Relaxed structures: BaZrO3

A uniaxial stress strained BaZrO3 along [001]. Positive strain is tensile. Indices refer to the conventional cell of the ordered crystal (Pm-3m). The atoms and the rest of the lattice relaxed, so that the only stress is the imposed one.

BaZrO3 (Pm-3m), +0.75% uniaxial strain along [001], relaxed in r2SCAN (VASP):
{"group": "P4/mmm", "cell": {"a": 4.2, "c": 4.238}, "sites": [["Ba", "1d", 0.5, 0.5, 0.5], ["O", "1b", 0, 0, 0.5], ["O", "2f", 0, 0.5, 0], ["Zr", "1a", 0, 0, 0]]}

BaZrO3 (Pm-3m), +0.75% uniaxial strain along [001], relaxed in PBE (GPAW):
{"group": "P4/mmm", "cell": {"a": 4.218, "c": 4.256}, "sites": [["Ba", "1d", 0.5, 0.5, 0.5], ["O", "1b", 0, 0, 0.5], ["O", "2f", 0, 0.5, 0], ["Zr", "1a", 0, 0, 0]]}

BaZrO3 (Pm-3m), +1.5% uniaxial strain along [001], relaxed in r2SCAN (VASP):
{"group": "P4/mmm", "cell": {"a": 4.193, "c": 4.269}, "sites": [["Ba", "1d", 0.5, 0.5, 0.5], ["O", "1b", 0, 0, 0.5], ["O", "2f", 0, 0.5, 0], ["Zr", "1a", 0, 0, 0]]}

BaZrO3 (Pm-3m), +1.5% uniaxial strain along [001], relaxed in PBE (GPAW):
{"group": "P4/mmm", "cell": {"a": 4.211, "c": 4.288}, "sites": [["Ba", "1d", 0.5, 0.5, 0.5], ["O", "1b", 0, 0, 0.5], ["O", "2f", 0, 0.5, 0], ["Zr", "1a", 0, 0, 0]]}

BaZrO3 (Pm-3m), +2.25% uniaxial strain along [001], relaxed in r2SCAN (VASP):
{"group": "P4/mmm", "cell": {"a": 4.187, "c": 4.301}, "sites": [["Ba", "1d", 0.5, 0.5, 0.5], ["O", "1b", 0, 0, 0.5], ["O", "2f", 0, 0.5, 0], ["Zr", "1a", 0, 0, 0]]}

BaZrO3 (Pm-3m), +2.25% uniaxial strain along [001], relaxed in PBE (GPAW):
{"group": "P4/mmm", "cell": {"a": 4.205, "c": 4.319}, "sites": [["Ba", "1d", 0.5, 0.5, 0.5], ["O", "1b", 0, 0, 0.5], ["O", "2f", 0, 0.5, 0], ["Zr", "1a", 0, 0, 0]]}

BaZrO3 (Pm-3m), +2.25% uniaxial strain along [001], other dimensions held, relaxed in r2SCAN (VASP):
{"group": "P4/mmm", "cell": {"a": 4.206, "c": 4.301}, "sites": [["Ba", "1d", 0.5, 0.5, 0.5], ["O", "1b", 0, 0, 0.5], ["O", "2f", 0, 0.5, 0], ["Zr", "1a", 0, 0, 0]]}

BaZrO3 (Pm-3m), +2.25% uniaxial strain along [001], other dimensions held, relaxed in PBE (GPAW):
{"group": "P4/mmm", "cell": {"a": 4.224, "c": 4.319}, "sites": [["Ba", "1d", 0.5, 0.5, 0.5], ["O", "1b", 0, 0, 0.5], ["O", "2f", 0, 0.5, 0], ["Zr", "1a", 0, 0, 0]]}
